Relaxed structures: In3P2As

In In3P2As, every In atom was replaced by Al or Ga. Each began in the structure of In3P2As, and the atoms and the lattice relaxed within its symmetry.

In3P2As (Pmm2), relaxed in PBEsol:
{"group": "Pmm2", "cell": {"a": 4.207, "b": 12.626, "c": 5.936}, "sites": [["As", "2h", 0.5, 0.169, 0.2503], ["In", "1b", 0, 0.5, 0.0047], ["In", "1c", 0.5, 0, 0.5054], ["In", "2g", 0, 0.1678, 0.9893], ["In", "2h", 0.5, 0.3385, 0.5055], ["P", "1a", 0, 0, 0.7491], ["P", "1d", 0.5, 0.5, 0.2496], ["P", "2g", 0, 0.3363, 0.7505]]}

Al3P2As (Pmm2), relaxed in r2SCAN:
{"group": "Pmm2", "cell": {"a": 3.92, "b": 11.767, "c": 5.54}, "sites": [["Al", "1b", 0, 0.5, 0.0045], ["Al", "1c", 0.5, 0, 0.5058], ["Al", "2g", 0, 0.1678, 0.9895], ["Al", "2h", 0.5, 0.3384, 0.5051], ["As", "2h", 0.5, 0.1689, 0.2501], ["P", "1a", 0, 0, 0.7492], ["P", "1d", 0.5, 0.5, 0.2501], ["P", "2g", 0, 0.3363, 0.7505]]}

Al3P2As (Pmm2), relaxed in PBEsol:
{"group": "Pmm2", "cell": {"a": 3.916, "b": 11.755, "c": 5.531}, "sites": [["Al", "1b", 0, 0.5, 0.0048], ["Al", "1c", 0.5, 0, 0.5059], ["Al", "2g", 0, 0.1679, 0.9889], ["Al", "2h", 0.5, 0.3387, 0.5055], ["As", "2h", 0.5, 0.1691, 0.2502], ["P", "1a", 0, 0, 0.7492], ["P", "1d", 0.5, 0.5, 0.2499], ["P", "2g", 0, 0.3365, 0.7505]]}

Ga3P2As (Pmm2), relaxed in r2SCAN:
{"group": "Pmm2", "cell": {"a": 3.906, "b": 11.721, "c": 5.516}, "sites": [["As", "2h", 0.5, 0.169, 0.2499], ["Ga", "1b", 0, 0.5, 0.0048], ["Ga", "1c", 0.5, 0, 0.5062], ["Ga", "2g", 0, 0.1678, 0.9889], ["Ga", "2h", 0.5, 0.3388, 0.5054], ["P", "1a", 0, 0, 0.7491], ["P", "1d", 0.5, 0.5, 0.2504], ["P", "2g", 0, 0.3363, 0.7505]]}

Ga3P2As (Pmm2), relaxed in PBEsol:
{"group": "Pmm2", "cell": {"a": 3.899, "b": 11.701, "c": 5.502}, "sites": [["As", "2h", 0.5, 0.1691, 0.25], ["Ga", "1b", 0, 0.5, 0.0051], ["Ga", "1c", 0.5, 0, 0.5063], ["Ga", "2g", 0, 0.1679, 0.9884], ["Ga", "2h", 0.5, 0.339, 0.5057], ["P", "1a", 0, 0, 0.749], ["P", "1d", 0.5, 0.5, 0.2502], ["P", "2g", 0, 0.3365, 0.7505]]}

Ga3P2As (Pmm2), held on the lattice of In3P2As, relaxed in r2SCAN:
{"group": "Pmm2", "cell": {"a": 4.225, "b": 12.679, "c": 5.966}, "sites": [["As", "2h", 0.5, 0.1689, 0.2495], ["Ga", "1b", 0, 0.5, 0.0037], ["Ga", "1c", 0.5, 0, 0.5059], ["Ga", "2g", 0, 0.1681, 0.9899], ["Ga", "2h", 0.5, 0.3392, 0.5043], ["P", "1a", 0, 0, 0.7492], ["P", "1d", 0.5, 0.5, 0.2523], ["P", "2g", 0, 0.3363, 0.7507]]}

Ga3P2As (Pmm2), held on the lattice of In3P2As, relaxed in PBEsol:
{"group": "Pmm2", "cell": {"a": 4.207, "b": 12.626, "c": 5.936}, "sites": [["As", "2h", 0.5, 0.169, 0.2496], ["Ga", "1b", 0, 0.5, 0.004], ["Ga", "1c", 0.5, 0, 0.5062], ["Ga", "2g", 0, 0.1681, 0.9894], ["Ga", "2h", 0.5, 0.3393, 0.5046], ["P", "1a", 0, 0, 0.7492], ["P", "1d", 0.5, 0.5, 0.2521], ["P", "2g", 0, 0.3364, 0.7507]]}
